Relaxed structures: Sc2In2GaN5

One point defect at a time was put into Sc2In2GaN5: N vacancy (site 2 of 5); In-on-Sc antisite (site 1 of 2); N interstitial. The perfect cell has 30 atoms. Its lattice was held, and the atoms relaxed.

Sc2In2GaN5 (Cm), relaxed in r2SCAN:
{"group": "Cm", "cell": {"a": 10.502, "b": 3.2, "c": 7.826, "beta": 118.9}, "sites": [["Ga", "2a", 0.2983, 0.5, 0.1983], ["In", "2a", 0.0991, 0.5, 0.3982], ["In", "2a", 0.2007, 0, 0.8047], ["N", "2a", 0.0984, 0.5, 0.9093], ["N", "2a", 0.2074, 0, 0.2915], ["N", "2a", 0.3064, 0.5, 0.7006], ["N", "2a", 0.3954, 0, 0.1062], ["N", "2a", 0.4936, 0.5, 0.4947], ["Sc", "2a", 0.0025, 0, 0.0036], ["Sc", "2a", 0.398, 0, 0.5928]]}

A neutral N vacancy (site 2 of 5) in Sc2In2GaN5 (Cm), 30-atom cell, spin-polarized, relaxed in r2SCAN:
29
Lattice="5.2508 -4.8006 0.0139 5.2508 4.8006 0.0139 -3.8007 0 6.8413" pbc="T T T"
N 3.843 -3.2 0.598
N 3.878 -0.015 0.581
N 3.878 3.216 0.581
In 2.389 -1.592 1.35
In 7.64 -0.008 1.364
In 2.451 1.6 1.446
N 0.824 -0.016 2.048
N 6.074 -1.584 2.062
N 6.084 1.6 2.086
Sc 4.755 -3.2 2.784
Sc 4.8 -0.057 2.784
Sc 4.8 3.258 2.784
N 3.368 -1.577 3.434
N 3.368 4.778 3.434
In 1.908 -3.2 4.14
In 1.95 0.042 4.129
In 1.95 3.158 4.129
N 0.417 -1.553 4.829
N 5.668 -0.047 4.843
N 0.372 1.6 4.836
Ga -0.905 0.006 5.549
Ga 4.346 -1.606 5.563
Ga 4.341 1.6 5.555
N 2.984 -3.2 6.147
N 2.948 -0.024 6.156
N 2.948 3.225 6.156
Sc 1.45 -1.602 6.81
Sc 6.701 0.002 6.824
Sc 1.433 1.6 6.841

A neutral N vacancy (site 2 of 5) in Sc2In2GaN5 (Cm), 30-atom cell, spin-polarized, relaxed in PBEsol:
29
Lattice="5.2246 -4.7874 0.0159 5.2246 4.7874 0.0159 -3.7791 0 6.8241" pbc="T T T"
N 3.841 -3.192 0.612
N 3.877 -0.014 0.586
N 3.877 3.206 0.586
In 2.379 -1.586 1.353
In 7.604 -0.01 1.369
In 2.447 1.596 1.447
N 0.81 -0.011 2.042
N 6.035 -1.585 2.058
N 6.042 1.596 2.08
Sc 4.725 -3.192 2.768
Sc 4.775 -0.06 2.765
Sc 4.775 3.252 2.765
N 3.353 -1.574 3.429
N 3.353 4.765 3.429
In 1.896 -3.192 4.128
In 1.942 0.048 4.117
In 1.942 3.143 4.117
N 0.396 -1.567 4.82
N 5.62 -0.029 4.836
N 0.36 1.596 4.827
Ga 4.326 -1.601 5.547
Ga -0.898 0.005 5.531
Ga 4.332 1.596 5.56
N 2.969 -3.192 6.142
N 2.943 -0.017 6.143
N 2.943 3.209 6.143
Sc 1.452 -1.6 6.795
Sc 6.677 0.004 6.811
Sc 1.433 1.596 6.821

A neutral In-on-Sc antisite (site 1 of 2) in Sc2In2GaN5 (Cm), 30-atom cell, relaxed in r2SCAN:
30
Lattice="5.2508 -4.8006 0.0139 5.2508 4.8006 0.0139 -3.8007 0 6.8413" pbc="T T T"
N 3.818 -3.18 0.625
N 3.886 0 0.634
N 3.818 3.18 0.625
In 2.399 -1.594 1.353
In 7.633 0 1.356
In 2.399 1.594 1.353
N 6.135 -1.607 2.062
N 0.933 0 2.086
N 6.135 1.607 2.062
Sc 4.774 -3.197 2.816
Sc 4.773 0 2.792
Sc 4.774 3.197 2.816
N -1.853 0 3.446
N 3.407 -1.602 3.475
N 3.407 1.602 3.475
In 1.928 -3.197 4.12
In 1.936 0 4.144
In 1.928 3.197 4.12
N 0.393 -1.603 4.849
N 0.393 1.603 4.849
N 5.622 0 4.856
Ga 4.323 -1.601 5.509
Ga -0.924 0 5.49
Ga 4.323 1.601 5.509
N 2.984 -3.205 6.115
N 2.934 0 6.135
N 2.984 3.205 6.115
Sc 1.43 -1.602 6.831
In 6.696 0 6.847
Sc 1.43 1.602 6.831

A neutral In-on-Sc antisite (site 1 of 2) in Sc2In2GaN5 (Cm), 30-atom cell, relaxed in PBEsol:
30
Lattice="5.2246 -4.7874 0.0159 5.2246 4.7874 0.0159 -3.7791 0 6.8241" pbc="T T T"
N 3.804 -3.168 0.629
N 3.882 0 0.639
N 3.804 3.168 0.629
In 2.388 -1.587 1.355
In 7.594 0 1.359
In 2.388 1.587 1.355
N 6.092 -1.604 2.056
N 0.923 0 2.085
N 6.092 1.604 2.056
Sc 4.75 -3.187 2.808
Sc 4.748 0 2.779
Sc 4.75 3.187 2.808
N -1.839 0 3.435
N 3.395 -1.597 3.466
N 3.395 1.597 3.466
In 1.917 -3.187 4.108
In 1.926 0 4.137
In 1.917 3.187 4.108
N 0.39 -1.599 4.839
N 5.59 0 4.846
N 0.39 1.599 4.839
Ga 4.305 -1.596 5.5
Ga -0.915 0 5.476
Ga 4.305 1.596 5.5
N 2.974 -3.196 6.102
N 2.917 0 6.126
N 2.974 3.196 6.102
Sc 1.429 -1.597 6.817
In 6.667 0 6.831
Sc 1.429 1.597 6.817

A neutral N interstitial in Sc2In2GaN5 (Cm), 30-atom cell, spin-polarized, relaxed in r2SCAN:
31
Lattice="5.2508 -4.8006 0.0139 5.2508 4.8006 0.0139 -3.8007 0 6.8413" pbc="T T T"
Sc 5.244 1.607 0.047
Sc 5.166 -1.527 0.112
Sc 5.156 4.733 0.119
N 3.904 -3.195 0.708
N 3.88 0.033 0.766
N 3.981 3.192 0.849
In 2.395 -1.588 1.39
In 7.654 -0.039 1.381
In 2.476 1.628 1.528
N 0.956 0.026 2.117
N 6.176 1.588 2.146
N 6.159 -1.589 2.187
Sc 4.801 -3.219 2.849
Sc 4.792 0.001 2.841
Sc 4.814 3.196 2.854
N 3.408 -1.627 3.534
N -1.824 -0.033 3.452
N 3.448 1.59 3.579
In 1.91 -3.246 4.095
In 1.966 -0.017 4.227
In 1.976 3.196 4.205
N 0.452 -1.617 4.934
N 5.621 -0.017 4.942
N 0.408 1.593 4.9
Ga 4.469 -1.552 5.35
Ga -0.856 -0.132 5.451
Ga 4.276 1.577 5.603
N 2.932 -3.763 6.013
N 2.919 0.15 6.228
N 2.989 3.142 6.188
N 3.169 -2.493 6.37

A neutral N interstitial in Sc2In2GaN5 (Cm), 30-atom cell, spin-polarized, relaxed in PBEsol:
31
Lattice="5.2246 -4.7874 0.0159 5.2246 4.7874 0.0159 -3.7791 0 6.8241" pbc="T T T"
Sc 5.224 1.605 0.047
Sc 5.14 -1.528 0.117
Sc 5.134 4.727 0.126
N 3.893 -3.184 0.709
N 3.866 0.034 0.753
N 3.977 3.183 0.836
In 2.383 -1.583 1.389
In 7.619 -0.039 1.384
In 2.471 1.628 1.537
N 0.942 0.029 2.104
N 6.13 1.583 2.131
N 6.112 -1.58 2.188
Sc 4.766 -0.002 2.835
Sc 4.789 3.191 2.847
Sc 4.777 -3.205 2.855
N -1.812 -0.036 3.422
N 3.391 -1.621 3.526
N 3.435 1.589 3.57
In 1.9 -3.239 4.07
In 1.954 -0.014 4.213
In 1.962 3.194 4.202
N 0.451 -1.623 4.923
N 5.59 -0.007 4.93
N 0.405 1.584 4.894
Ga 4.43 -1.522 5.376
Ga -0.828 -0.126 5.457
Ga 4.276 1.579 5.589
N 2.905 -3.757 5.965
N 2.922 0.125 6.21
N 2.974 3.129 6.177
N 3.159 -2.518 6.391
